Relaxed structures: WMo3S5Se3

Biaxial strain was applied to WMo3S5Se3 in the (100) plane. Positive strain is tensile. Indices refer to the conventional cell of the ordered crystal (Cm). The atoms and the rest of the lattice relaxed, so that the only stress is the imposed one.

WMo3S5Se3 (Cm), -1.5% biaxial strain in the (100) plane, relaxed in PBE+D3(BJ):
{"group": "Cm", "cell": {"a": 25.423, "b": 3.15, "c": 5.452, "beta": 102.37}, "sites": [["Mo", "2a", 0.122, 0, 0.4557], ["Mo", "2a", 0.1222, 0.5, 0.9554], ["Mo", "2a", 0.3743, 0.5, 0.5438], ["S", "2a", 0.0595, 0, 0.7272], ["S", "2a", 0.0597, 0.5, 0.2259], ["S", "2a", 0.3107, 0, 0.6433], ["S", "2a", 0.3117, 0.5, 0.1454], ["S", "2a", 0.4376, 0, 0.7706], ["Se", "2a", 0.1919, 0.5, 0.3587], ["Se", "2a", 0.192, 0, 0.8586], ["Se", "2a", 0.4442, 0.5, 0.2781], ["W", "2a", 0.3742, 0, 0.0374]]}

WMo3S5Se3 (Cm), -0.75% biaxial strain in the (100) plane, relaxed in PBE+D3(BJ):
{"group": "Cm", "cell": {"a": 25.366, "b": 3.174, "c": 5.494, "beta": 102.49}, "sites": [["Mo", "2a", 0.122, 0, 0.4557], ["Mo", "2a", 0.1221, 0.5, 0.9553], ["Mo", "2a", 0.3743, 0.5, 0.5441], ["S", "2a", 0.0597, 0, 0.7273], ["S", "2a", 0.0598, 0.5, 0.2261], ["S", "2a", 0.3109, 0, 0.6436], ["S", "2a", 0.312, 0.5, 0.1455], ["S", "2a", 0.4374, 0, 0.7705], ["Se", "2a", 0.1917, 0.5, 0.3585], ["Se", "2a", 0.1918, 0, 0.8584], ["Se", "2a", 0.444, 0.5, 0.2778], ["W", "2a", 0.3742, 0, 0.0371]]}

WMo3S5Se3 (Cm), +0.75% biaxial strain in the (100) plane, relaxed in PBE+D3(BJ):
{"group": "Cm", "cell": {"a": 25.253, "b": 3.222, "c": 5.577, "beta": 102.74}, "sites": [["Mo", "2a", 0.1221, 0, 0.4557], ["Mo", "2a", 0.1221, 0.5, 0.9553], ["Mo", "2a", 0.3743, 0.5, 0.5446], ["S", "2a", 0.06, 0, 0.7276], ["S", "2a", 0.0602, 0.5, 0.2264], ["S", "2a", 0.3111, 0, 0.644], ["S", "2a", 0.3124, 0.5, 0.1457], ["S", "2a", 0.4371, 0, 0.7705], ["Se", "2a", 0.1914, 0.5, 0.3582], ["Se", "2a", 0.1915, 0, 0.8581], ["Se", "2a", 0.4437, 0.5, 0.2772], ["W", "2a", 0.3742, 0, 0.0366]]}

WMo3S5Se3 (Cm), +1.5% biaxial strain in the (100) plane, relaxed in PBE+D3(BJ):
{"group": "Cm", "cell": {"a": 25.199, "b": 3.246, "c": 5.618, "beta": 102.87}, "sites": [["Mo", "2a", 0.1221, 0, 0.4557], ["Mo", "2a", 0.1221, 0.5, 0.9553], ["Mo", "2a", 0.3743, 0.5, 0.5449], ["S", "2a", 0.0602, 0, 0.7277], ["S", "2a", 0.0603, 0.5, 0.2266], ["S", "2a", 0.3112, 0, 0.6443], ["S", "2a", 0.3126, 0.5, 0.1458], ["S", "2a", 0.437, 0, 0.7705], ["Se", "2a", 0.1912, 0.5, 0.358], ["Se", "2a", 0.1913, 0, 0.8579], ["Se", "2a", 0.4435, 0.5, 0.277], ["W", "2a", 0.3742, 0, 0.0363]]}

WMo3S5Se3 (Cm), +1.5% biaxial strain in the (100) plane, other dimensions held, relaxed in PBE+D3(BJ):
{"group": "Cm", "cell": {"a": 25.326, "b": 3.246, "c": 5.618, "beta": 102.8}, "sites": [["Mo", "2a", 0.1221, 0, 0.4557], ["Mo", "2a", 0.1222, 0.5, 0.9554], ["Mo", "2a", 0.3743, 0.5, 0.5449], ["S", "2a", 0.0605, 0, 0.728], ["S", "2a", 0.0606, 0.5, 0.2269], ["S", "2a", 0.3115, 0, 0.6446], ["S", "2a", 0.3129, 0.5, 0.1461], ["S", "2a", 0.4367, 0, 0.7702], ["Se", "2a", 0.1909, 0.5, 0.3577], ["Se", "2a", 0.191, 0, 0.8576], ["Se", "2a", 0.4432, 0.5, 0.2767], ["W", "2a", 0.3742, 0, 0.0364]]}
